ZnSb2O6 (P-31m)

ZnSb2O6 was derived from CoSb2O6 (P-31m) by replacing Co by Zn.

How was it computed?
We optimised the atoms and lattice with plane-wave PBEsol in VASP, keeping the symmetry. We then ran the hybrid HSE06 (VASP) on the result. For comparison we relaxed it with the machine-learned potential PET-OMat-S.

Computing times, on virtual CPUs of a shared Intel Xeon server
Method | k-points | One run
PBEsol (VASP) | 7×7×7 | 78 s on 1 CPU
r2SCAN (VASP) | 7×7×7 | 3.1 min on 2 CPUs
B3PW91 (VASP) | 4×4×4 | 2.9 min on 16 CPUs
HSE06 (VASP) | 8×8×8 | 35 min on 16 CPUs
PET-OMat-S | n/a | under 1 s on 1 CPU
One run is the wall time to compute the 9-atom cell from scratch, at fixed geometry with those k-points, plus any analysis of its bands, orbitals and charges, which differs between methods. HSE06 (VASP) takes its exact exchange from every second k-point along each axis.

Spin-orbit coupling is left out of the properties listed below, though the crystal holds Sb.

Where are the atoms?
The crystal is trigonal (P-31m). Its primitive cell in POSCAR format:
ZnSb2O6
1.0
5.204 0 0
-2.602 4.5068 0
0 0 4.4867
O Zn Sb
6 1 2
Direct
0.3505 0 0.2603
0.6495 0 0.7397
0 0.3505 0.2603
0 0.6495 0.7397
0.6495 0.6495 0.2603
0.3505 0.3505 0.7397
0 0 0
0.3333 0.6667 0.5
0.6667 0.3333 0.5

What is known of its stability?
At 0 K, PBEsol in the program GPAW finds no imaginary vibration at the zone centre.

What does the calculation predict?
Property | Method and value
Band gap (eV) | PBEsol gives 1.35, HSE06 gives 3.25
Formation energy (eV/atom) | PBEsol gives −1.467
Volume per atom (Å³) | PBEsol gives 11.69, PET-OMat-S gives 12.19
Bulk modulus (GPa) | PBEsol gives 137, PET-OMat-S gives 119

In PBEsol the gap is indirect; the valence edge is mainly O p; the conduction edge is mainly Sb s, O s and Zn s. In GPAW, PBEsol gives a band gap of 1.52 eV.

What has been measured?
The measured lattice constant a is 5.114 Å (Nikulin et al., 2017; one of 2 reports), while PBEsol gives 5.204 Å. The measured lattice constant c is 4.5679 Å (Nikulin et al., 2017; one of 2 reports), while PBEsol gives 4.487 Å.